Relaxed structures from a DFT study of La on Si's site in ZrSiO4 (I41/amd)

They can include metastable forms and reference structures, such as a clean host or a free molecule. Learned potentials proposed many of the starting structures, and made any amorphous part.

A periodic cell (LaO64Si15Zr16, charge -1), relaxed in r2SCAN:
96
Lattice="6.6226 -6.6226 5.988 6.6226 6.6226 5.988 -6.6226 -6.6226 5.988" pbc="T T T"
O -1.243 -1.601 2.721
O 1.206 -1.616 2.651
Si 0.012 -1.651 3.744
Zr 3.157 1.655 3.767
O 3.322 -2.868 4.171
O 3.303 -0.437 4.192
O 0.01 -2.915 4.778
O 0.159 -0.533 4.913
Zr -0.003 -4.974 5.235
Si 3.334 -1.664 5.245
O -4.439 -5.121 5.552
O -2.06 -4.981 5.693
O 2.099 -4.956 5.674
O 4.575 -4.886 5.746
O 4.512 1.664 5.667
O 2.076 1.637 5.779
O 2.142 -1.726 6.349
O 4.562 -1.674 6.302
Zr 6.7 -1.573 6.548
Si -3.324 -4.982 6.726
O 7.178 -3.514 6.672
Zr 0.027 -1.701 6.725
Zr 6.622 5.098 6.698
Si 3.295 -4.995 6.752
Si 3.33 1.648 6.77
O 6.647 -6.176 6.929
O 0.008 -6.19 7.138
O 0.011 -3.769 7.142
O 6.6 0.468 7.158
O 6.6 2.915 7.179
O -3.366 -6.177 7.817
O 3.309 -6.224 7.792
O -3.37 -3.728 7.75
O 3.372 0.409 7.819
O 3.352 2.864 7.841
O 3.415 -3.807 7.876
Zr 3.305 -8.294 8.229
Zr -3.347 -8.247 8.231
Si -0.043 -4.981 8.23
La 6.004 -4.406 8.213
Zr 3.319 -1.667 8.229
Si 6.629 1.689 8.228
O -1.256 -8.153 8.568
O 1.199 -8.246 8.571
O 5.461 -1.796 8.58
O -1.213 -1.714 8.614
O 1.242 -1.718 8.639
O 7.88 -1.64 8.672
O -1.27 -4.95 9.278
O 1.176 -4.96 9.303
O 5.417 1.646 9.316
O 7.838 1.635 9.32
O 7.809 -4.974 9.519
Si -0.033 -8.202 9.618
Si 0.002 -1.686 9.685
Si 6.646 -1.656 9.706
Zr 3.351 1.625 9.729
O 5.158 -5.531 9.814
Zr 9.94 1.67 9.765
Zr 3.21 -5.045 9.925
O 3.144 -7.13 10.13
O 9.945 -2.87 10.137
O 3.383 -0.489 10.111
O 3.297 -9.542 10.189
O 3.324 -2.909 10.155
O 9.979 -0.422 10.19
O -0.113 -9.452 10.587
O 0.012 -7.001 10.722
O 6.541 -2.921 10.729
O 0.002 -0.43 10.675
O -0.009 -2.868 10.789
O 6.592 -0.452 10.779
Zr 0.102 -11.573 11.14
Si 3.325 -8.297 11.223
Zr -0.077 -4.907 11.223
Si 3.317 -1.682 11.213
Si 9.943 -1.668 11.223
Zr 6.595 -5.067 11.303
O 2.021 -4.989 11.73
O 4.47 -4.828 11.866
O 4.573 -8.267 12.252
O 2.16 -8.121 12.318
O 2.088 -1.657 12.263
O 4.516 -1.669 12.294
O 8.697 -1.691 12.257
O 11.144 -1.679 12.311
Zr 6.603 -1.668 12.683
Si 3.223 -4.933 12.833
O 6.605 -6.222 13.194
O 6.615 -3.737 13.16
O 3.279 -6.168 13.875
O 3.166 -3.716 13.888
Zr 3.322 -8.277 14.216
Si 6.61 -4.963 14.217
O 7.871 -4.969 15.237
O 5.388 -4.958 15.279

A periodic cell (LaO64Si15Zr16, charge +1), relaxed in r2SCAN:
96
Lattice="6.6226 -6.6226 5.988 6.6226 6.6226 5.988 -6.6226 -6.6226 5.988" pbc="T T T"
O -1.235 -1.638 2.655
O 1.21 -1.48 2.682
Zr 3.717 1.642 3.637
Si -0.028 -1.615 3.733
O 3.383 -0.396 4.135
O 3.284 -2.843 4.151
O 1.739 1.689 4.528
O -0.004 -2.865 4.771
O -0.042 -0.425 4.854
Zr 0.013 -4.966 5.189
Si 3.299 -1.616 5.212
O -2.073 -4.985 5.644
O 4.468 -5.011 5.591
O 4.499 1.655 5.623
O 2.081 -4.96 5.676
O -4.563 -4.928 5.704
O 1.914 1.441 5.971
O 2.078 -1.617 6.277
O 4.503 -1.588 6.285
Zr 6.579 -1.66 6.629
Si -3.284 -4.97 6.677
Si 3.329 -4.974 6.732
Zr -0.005 -1.675 6.707
Zr 6.593 5.019 6.66
Si 3.393 1.639 6.784
O 6.545 -6.242 6.921
O 6.39 -3.642 6.877
O 0.074 -6.185 7.098
O 0.062 -3.755 7.1
O 6.62 0.443 7.158
O 6.61 2.885 7.158
O 3.351 -6.195 7.793
O -3.382 -6.149 7.809
O -3.343 -3.789 7.813
O 3.379 -3.746 7.784
O 3.345 0.43 7.829
O 3.329 2.877 7.793
Zr -3.326 -8.302 8.221
Zr 3.318 -8.26 8.211
Si 0.207 -4.97 8.15
Zr 3.314 -1.682 8.218
Si 6.589 1.666 8.223
La 7.335 -4.832 8.353
O -1.234 -8.181 8.598
O 1.222 -8.214 8.589
O -1.238 -1.756 8.605
O 1.216 -1.709 8.604
O 5.383 -1.637 8.642
O 7.816 -1.918 8.656
O -1.01 -4.973 9.238
O 1.358 -4.956 9.259
O 5.369 1.658 9.29
O 7.803 1.664 9.309
O 5.445 -4.994 9.556
Si -0.001 -8.22 9.655
Zr 3.422 -4.972 9.738
Si -0.009 -1.703 9.667
Si 6.588 -1.699 9.718
Zr 3.282 1.655 9.723
Zr 9.881 1.652 9.771
O 3.287 -9.505 10.138
O 10.037 -2.924 10.125
O 9.878 -0.483 10.124
O 3.304 -7.059 10.159
O 3.32 -2.878 10.152
O 3.266 -0.426 10.156
O -0.002 -9.464 10.658
O -0.03 -0.457 10.672
O -0.002 -7.012 10.751
O -0.004 -2.907 10.761
O 6.55 -2.901 10.825
O 6.653 -0.452 10.753
Zr -0.092 -11.588 11.18
Si 3.29 -8.288 11.213
Zr 0.081 -4.951 11.245
Si 3.292 -1.654 11.215
Si 9.933 -1.703 11.196
Zr 6.35 -4.988 11.434
O 2.042 -4.961 11.664
O 4.397 -4.97 11.781
O 2.078 -8.285 12.294
O 4.504 -8.304 12.294
O 2.083 -1.676 12.297
O 8.705 -1.74 12.252
O 11.136 -1.675 12.274
O 4.509 -1.629 12.293
Zr 6.622 -1.646 12.688
Si 3.168 -4.969 12.805
O 6.473 -6.219 13.241
O 6.533 -3.736 13.216
O 3.191 -6.199 13.84
O 3.206 -3.743 13.844
Zr 3.305 -8.262 14.207
Si 6.565 -4.97 14.272
O 5.327 -4.952 15.299
O 7.824 -4.976 15.278

A periodic cell (LaO64Si15Zr16, atomic moments summing to 0.9 μB), relaxed in r2SCAN:
96
Lattice="6.6226 -6.6226 5.988 6.6226 6.6226 5.988 -6.6226 -6.6226 5.988" pbc="T T T"
O -1.237 -1.591 2.705
O 1.209 -1.617 2.656
Si 0.008 -1.644 3.742
Zr 3.189 1.65 3.769
O 3.319 -2.871 4.164
O 3.305 -0.439 4.19
O 0.005 -2.9 4.783
O 0.1 -0.508 4.902
Zr -0.009 -4.966 5.233
Si 3.328 -1.667 5.241
O -4.465 -5.073 5.566
O -2.074 -4.978 5.688
O 2.097 -4.949 5.671
O 4.574 -4.894 5.737
O 4.517 1.665 5.669
O 2.09 1.645 5.786
O 2.13 -1.714 6.34
O 4.561 -1.671 6.299
Zr 6.665 -1.493 6.595
Si -3.331 -4.982 6.729
Si 3.297 -4.986 6.744
O 7.144 -3.521 6.717
Zr 0.009 -1.695 6.718
Zr 6.623 5.08 6.702
Si 3.344 1.652 6.779
O 6.647 -6.181 6.917
O -0.01 -6.193 7.142
O -0.01 -3.767 7.133
O 6.591 0.496 7.166
O 6.596 2.925 7.176
O -3.36 -6.183 7.815
O 3.284 -6.204 7.804
O -3.382 -3.737 7.766
O 3.381 0.414 7.826
O 3.357 2.869 7.845
O 3.422 -3.799 7.873
Zr -3.341 -8.258 8.226
Zr 3.312 -8.288 8.231
Si -0.069 -4.976 8.217
La 6.051 -4.413 8.219
Zr 3.306 -1.657 8.227
Si 6.625 1.716 8.242
O -1.244 -8.195 8.6
O 1.208 -8.238 8.593
O 5.449 -1.784 8.584
O -1.221 -1.714 8.612
O 1.235 -1.731 8.632
O 7.856 -1.629 8.656
O -1.28 -4.947 9.281
O 1.152 -4.947 9.292
O 5.414 1.662 9.324
O 7.842 1.656 9.316
O 7.825 -4.991 9.541
Si -0.017 -8.22 9.65
O 5.168 -5.491 9.747
Si -0.004 -1.697 9.677
Si 6.636 -1.65 9.713
Zr 3.345 1.64 9.741
Zr 9.933 1.669 9.744
Zr 3.137 -5.014 9.867
O 3.191 -7.091 10.147
O 9.931 -2.868 10.139
O 3.366 -0.483 10.117
O 3.299 -9.518 10.173
O 3.32 -2.91 10.158
O 9.965 -0.42 10.181
O -0.051 -9.462 10.652
O 0.003 -6.998 10.738
O 6.547 -2.925 10.725
O -0.001 -0.443 10.671
O -0.014 -2.869 10.789
O 6.593 -0.449 10.785
Zr 0.073 -11.626 11.121
Si 3.314 -8.287 11.223
Zr -0.083 -4.892 11.222
Si 3.316 -1.679 11.218
Si 9.934 -1.662 11.223
Zr 6.65 -5.046 11.331
O 2.023 -4.979 11.71
O 4.487 -4.915 11.797
O 4.545 -8.273 12.27
O 2.118 -8.168 12.3
O 2.086 -1.657 12.266
O 4.521 -1.671 12.295
O 8.693 -1.687 12.266
O 11.14 -1.664 12.307
Zr 6.601 -1.663 12.699
Si 3.245 -4.956 12.797
O 6.621 -6.223 13.195
O 6.618 -3.742 13.159
O 3.218 -3.73 13.849
O 3.267 -6.182 13.852
Zr 3.315 -8.283 14.215
Si 6.615 -4.967 14.217
O 7.871 -4.976 15.24
O 5.392 -4.964 15.278

A periodic cell (LaO64Si15Zr16, charge +2, atomic moments summing to 0.9 μB), relaxed in r2SCAN:
96
Lattice="6.6226 -6.6226 5.988 6.6226 6.6226 5.988 -6.6226 -6.6226 5.988" pbc="T T T"
O -1.229 -1.718 2.668
O 1.184 -1.578 2.666
O 1.424 1.16 3.728
Si -0.024 -1.666 3.763
Zr 3.454 1.528 3.925
O 3.284 -2.936 4.158
O 3.399 -0.525 4.168
O 0.018 -2.911 4.796
O -0.141 -0.507 4.894
Zr 0.01 -4.955 5.239
Si 3.259 -1.722 5.234
O 4.472 -5.139 5.571
O -2.153 -4.973 5.627
O 2.062 -4.965 5.659
O 4.632 1.631 5.735
O 2.195 1.691 5.843
O -4.721 -4.987 5.965
O 2.045 -1.687 6.313
O 4.46 -1.596 6.299
Zr 6.508 -1.523 6.533
Si 3.305 -5.011 6.702
O 6.138 -3.6 6.704
Si -3.287 -5.031 6.764
Zr -0.025 -1.665 6.769
Si 3.435 1.651 6.835
Zr 6.6 4.877 6.78
O -0.026 -6.159 7.141
O 6.66 0.475 7.114
O -0.025 -3.727 7.16
O 6.669 2.882 7.169
O -3.225 -6.231 7.836
O 3.232 -6.212 7.797
O -3.294 -3.791 7.849
O 3.374 -3.785 7.778
O 5.878 -5.905 7.948
O 3.391 0.422 7.879
O 3.446 2.874 7.88
Zr -3.309 -8.311 8.216
Zr 3.298 -8.29 8.226
Si 0.005 -4.947 8.217
Zr 3.289 -1.676 8.238
Si 6.65 1.643 8.232
La 7.537 -4.013 8.254
O -1.22 -8.218 8.563
O 1.226 -8.152 8.56
O 5.387 -1.615 8.612
O 7.822 -1.6 8.619
O -1.205 -1.575 8.72
O 1.213 -1.591 8.71
O 5.444 -5.312 9.075
O -1.167 -4.928 9.33
O 1.237 -4.931 9.28
O 5.436 1.628 9.306
O 7.864 1.619 9.291
Si 0.006 -8.154 9.604
Zr 3.264 -5.005 9.68
Si 6.58 -1.6 9.698
Zr 3.348 1.637 9.731
Zr 9.924 1.616 9.692
Si 0.013 -1.551 9.807
O 3.3 -2.894 10.118
O 9.896 -2.924 10.137
O 9.898 -0.479 10.119
O 3.255 -9.534 10.173
O 3.292 -7.092 10.165
O 3.268 -0.436 10.192
O 0.057 -9.386 10.604
O 6.659 -3 10.553
O -0.022 -6.966 10.714
O 0.01 -2.824 10.83
O 6.603 -0.462 10.824
O -0.006 -0.375 10.964
Zr -0.103 -11.413 11.096
Si 3.276 -8.318 11.24
Zr 0.078 -4.901 11.209
Si 3.289 -1.688 11.219
Si 9.918 -1.698 11.206
Zr 6.784 -5.079 11.303
O 4.597 -4.97 11.53
O 2.144 -4.968 11.619
O 4.539 -1.72 12.248
O 2.048 -8.343 12.311
O 4.499 -8.334 12.327
O 2.081 -1.679 12.319
O 8.699 -1.71 12.268
O 11.144 -1.674 12.287
Si 3.406 -4.964 12.654
Zr 6.617 -1.637 12.689
O 6.677 -3.722 13.113
O 6.677 -6.178 13.176
O 3.382 -6.188 13.734
O 3.357 -3.764 13.749
Zr 3.376 -8.227 14.22
Si 6.677 -4.922 14.202
O 5.418 -4.917 15.23
O 7.877 -4.925 15.298

A periodic cell (LaO64Si15Zr16, charge +2, atomic moments summing to 0.9 μB), relaxed in r2SCAN:
96
Lattice="6.6226 -6.6226 5.988 6.6226 6.6226 5.988 -6.6226 -6.6226 5.988" pbc="T T T"
O 1.249 -1.67 2.645
O -1.168 -1.382 2.632
Si 0.044 -1.597 3.721
Zr 3.223 1.671 3.736
O 3.376 -2.874 4.152
O 3.304 -0.421 4.157
O -0.024 -2.83 4.766
O 0.042 -0.361 4.791
Zr -0.005 -4.948 5.194
Si 3.341 -1.647 5.219
O -4.478 -4.917 5.586
O 2.089 -4.926 5.648
O -2.081 -4.95 5.669
O 4.586 -5.006 5.7
O 4.586 1.655 5.668
O 2.227 1.691 5.768
O 2.119 -1.675 6.291
O 4.552 -1.616 6.304
Zr 6.667 4.914 6.642
Si -3.328 -4.951 6.723
Si 3.305 -4.952 6.675
Zr 0.008 -1.653 6.7
Zr 6.655 -1.637 6.69
O 6.899 -6.286 6.847
Si 3.452 1.673 6.804
O 6.694 -3.685 6.906
O -0.058 -6.165 7.099
O -0.069 -3.731 7.101
O 6.646 0.448 7.16
O 6.627 2.871 7.156
O -3.367 -6.181 7.776
O 3.356 -6.135 7.811
O 3.423 -3.777 7.813
O -3.356 -3.736 7.792
O 3.41 0.451 7.847
O 3.441 2.903 7.841
Si -0.199 -4.95 8.148
Zr -3.298 -8.252 8.208
Zr 3.323 -8.283 8.216
Zr 3.327 -1.613 8.213
Si 6.663 1.66 8.232
La 5.951 -5.146 8.341
O -1.205 -8.216 8.61
O 1.244 -8.194 8.621
O -1.208 -1.682 8.607
O 1.241 -1.742 8.595
O 7.86 -1.652 8.628
O 5.427 -1.823 8.674
O 1.015 -4.951 9.239
O -1.348 -4.964 9.259
O 5.448 1.665 9.31
O 7.886 1.687 9.29
O 7.789 -4.892 9.518
Zr 2.909 -4.932 9.621
Si 0.014 -8.224 9.681
Si 0.02 -1.699 9.661
Si 6.668 -1.677 9.725
Zr 9.966 1.662 9.722
Zr 3.372 1.682 9.761
O 3.376 -9.423 10.118
O 3.278 -6.973 10.13
O 3.197 -2.87 10.099
O 3.346 -0.436 10.134
O 9.957 -0.418 10.147
O 9.951 -2.866 10.155
O 4.877 -4.764 10.552
O 0.011 -9.469 10.708
O 0.035 -0.453 10.68
O 0.019 -7.019 10.772
O 0.007 -2.907 10.756
O 6.721 -2.859 10.846
O 6.639 -0.423 10.757
Zr 0.086 -11.575 11.138
Si 3.331 -8.208 11.2
Zr -0.076 -4.973 11.233
Si 3.32 -1.668 11.19
Si 9.962 -1.639 11.214
Zr 6.897 -4.934 11.434
O 2.13 -4.925 11.61
O 4.695 -5.301 11.907
O 4.554 -1.706 12.243
O 2.109 -8.233 12.262
O 4.546 -8.214 12.273
O 2.119 -1.69 12.272
O 8.753 -1.625 12.305
O 11.184 -1.637 12.287
Zr 6.638 -1.616 12.69
Si 3.246 -4.978 12.763
O 6.79 -6.201 13.219
O 6.677 -3.722 13.203
O 3.271 -6.185 13.809
O 3.341 -3.738 13.766
Zr 3.316 -8.296 14.205
Si 6.68 -4.96 14.253
O 5.432 -4.983 15.273
O 7.914 -4.914 15.285

A periodic cell (LaO64Si15Zr16, atomic moments summing to 0.9 μB), relaxed in r2SCAN:
96
Lattice="6.6226 -6.6226 5.988 6.6226 6.6226 5.988 -6.6226 -6.6226 5.988" pbc="T T T"
O -1.241 -1.574 2.717
O 1.209 -1.589 2.68
Si 0 -1.624 3.755
Zr 3.215 1.65 3.808
O 3.344 -2.862 4.184
O 3.317 -0.43 4.205
O -0.006 -2.878 4.802
O 0.078 -0.499 4.92
Zr -0.012 -4.94 5.27
Si 3.341 -1.654 5.258
O -4.5 -5.041 5.596
O -2.092 -4.952 5.709
O 4.544 -4.951 5.682
O 2.09 -4.916 5.711
O 4.536 1.672 5.698
O 2.095 1.658 5.816
O 4.575 -1.621 6.312
O 2.138 -1.708 6.353
O 6.859 -3.389 6.452
Si -3.351 -4.973 6.744
Zr 0.004 -1.69 6.723
Zr 6.646 -1.36 6.712
Zr 6.615 5.124 6.721
Si 3.321 -4.981 6.758
Si 3.35 1.665 6.804
O 6.636 -6.13 6.939
O -0.011 -6.175 7.149
O -0.015 -3.754 7.163
O 6.604 0.585 7.213
O 6.598 2.992 7.197
O -3.349 -6.176 7.827
O 3.279 -6.197 7.818
O -3.448 -3.732 7.789
O 3.4 0.424 7.848
O 3.511 -3.782 7.863
O 3.362 2.884 7.869
Zr 3.31 -8.267 8.246
Zr -3.343 -8.245 8.247
Si -0.043 -4.973 8.239
Zr 3.298 -1.649 8.247
La 6.25 -4.326 8.255
Si 6.617 1.81 8.284
O 1.21 -8.172 8.596
O -1.243 -8.144 8.604
O -1.229 -1.705 8.624
O 1.227 -1.725 8.637
O 5.432 -1.701 8.63
O 7.818 -1.679 8.657
O -1.256 -4.952 9.305
O 1.18 -4.95 9.308
O 5.405 1.708 9.354
O 7.83 1.712 9.354
O 7.866 -5.036 9.575
Si -0.014 -8.216 9.65
O 5.208 -5.397 9.708
Si -0.008 -1.708 9.682
Si 6.622 -1.621 9.754
Zr 3.327 1.654 9.763
Zr 9.921 1.674 9.77
Zr 3.223 -5.008 9.871
O 3.345 -0.462 10.144
O 3.263 -9.503 10.19
O 3.204 -7.081 10.173
O 3.308 -2.889 10.166
O 9.945 -2.865 10.156
O 9.912 -0.429 10.179
O -0.056 -9.615 10.414
O 6.549 -2.911 10.734
O -0.004 -0.472 10.695
O 0.003 -7.05 10.793
O -0.017 -2.877 10.793
O 6.616 -0.419 10.81
Zr 0.031 -11.675 11.089
Si 3.287 -8.278 11.248
Zr -0.053 -4.87 11.226
Si 3.307 -1.666 11.235
Si 9.926 -1.658 11.238
Zr 6.628 -5.051 11.331
O 2.026 -4.957 11.715
O 4.482 -4.915 11.827
O 4.52 -8.281 12.301
O 2.09 -8.156 12.326
O 4.522 -1.667 12.303
O 8.689 -1.695 12.282
O 2.083 -1.645 12.291
O 11.139 -1.637 12.313
Zr 6.606 -1.646 12.716
Si 3.235 -4.943 12.816
O 6.615 -6.224 13.176
O 6.613 -3.733 13.183
O 3.219 -6.177 13.865
O 3.216 -3.72 13.872
Zr 3.315 -8.274 14.233
Si 6.612 -4.98 14.213
O 5.369 -5.047 15.247
O 7.87 -5.047 15.228

A periodic cell (LaO64Si15Zr16, charge -1), relaxed in r2SCAN:
96
Lattice="6.6226 -6.6226 5.988 6.6226 6.6226 5.988 -6.6226 -6.6226 5.988" pbc="T T T"
O -1.228 -1.644 2.666
O 1.209 -1.495 2.665
Si -0.014 -1.623 3.732
Zr 3.562 1.643 3.734
O 3.397 -0.45 4.12
O 1.662 1.632 4.147
O 3.274 -2.868 4.157
O 0.023 -2.876 4.77
O -0.04 -0.451 4.857
Zr 0.029 -4.968 5.215
Si 3.299 -1.632 5.214
O 4.455 -5.003 5.558
O -2.079 -4.975 5.663
O 2.081 -4.968 5.675
O -4.58 -4.948 5.721
O 4.386 1.649 5.669
O 2.082 -1.599 6.282
O 4.502 -1.584 6.284
O 1.751 1.646 6.481
Zr 6.578 -1.661 6.617
Zr 6.589 4.995 6.637
Si -3.291 -4.972 6.701
Si 3.334 -4.973 6.725
Zr -0.011 -1.663 6.706
O 6.41 -6.305 6.828
O 6.3 -3.597 6.79
Si 3.272 1.652 6.869
O 0.051 -6.18 7.114
O 0.05 -3.758 7.117
O 6.598 0.443 7.163
O 6.596 2.872 7.162
O -3.387 -6.168 7.8
O 3.374 -6.198 7.78
O -3.372 -3.777 7.807
O 3.383 -3.739 7.769
O 3.489 0.423 7.913
O 3.489 2.887 7.905
Zr -3.316 -8.294 8.224
Zr 3.331 -8.275 8.223
Si 0.153 -4.97 8.194
La 7.273 -4.883 8.212
Zr 3.326 -1.66 8.223
Si 6.597 1.659 8.233
O -1.232 -8.153 8.601
O 1.231 -8.199 8.582
O 7.819 -1.867 8.638
O -1.236 -1.787 8.606
O 1.226 -1.723 8.591
O 5.389 -1.657 8.656
O -1.056 -4.97 9.277
O 1.346 -4.965 9.267
O 7.834 1.656 9.292
O 5.422 1.655 9.351
O 5.459 -4.981 9.521
Si 0.008 -8.206 9.641
Zr 3.473 -4.97 9.746
Si 0.001 -1.725 9.65
Si 6.605 -1.694 9.717
Zr 9.909 1.649 9.734
Zr 3.319 1.655 9.746
O 3.318 -2.872 10.147
O 10.02 -2.88 10.117
O 9.877 -0.463 10.132
O 3.27 -9.506 10.173
O 3.314 -7.064 10.155
O 3.26 -0.428 10.181
O 0.027 -9.464 10.612
O -0.001 -0.468 10.626
O 0.006 -7.016 10.755
O 0.006 -2.914 10.762
O 6.584 -2.876 10.833
O 6.662 -0.444 10.754
Zr -0.105 -11.59 11.112
Si 3.289 -8.279 11.223
Zr 0.053 -4.961 11.244
Si 3.291 -1.662 11.221
Si 9.926 -1.688 11.202
Zr 6.589 -4.978 11.396
O 2.056 -4.968 11.675
O 4.474 -4.968 11.729
O 2.075 -8.262 12.296
O 4.504 -8.323 12.296
O 2.079 -1.691 12.296
O 8.711 -1.727 12.271
O 11.134 -1.696 12.27
O 4.508 -1.618 12.291
Zr 6.616 -1.655 12.69
Si 3.253 -4.97 12.76
O 6.39 -6.252 13.239
O 6.4 -3.685 13.237
O 3.248 -6.199 13.816
O 3.253 -3.746 13.821
Zr 3.308 -8.274 14.213
Si 6.619 -4.969 14.207
O 5.371 -4.966 15.28
O 7.848 -4.973 15.264
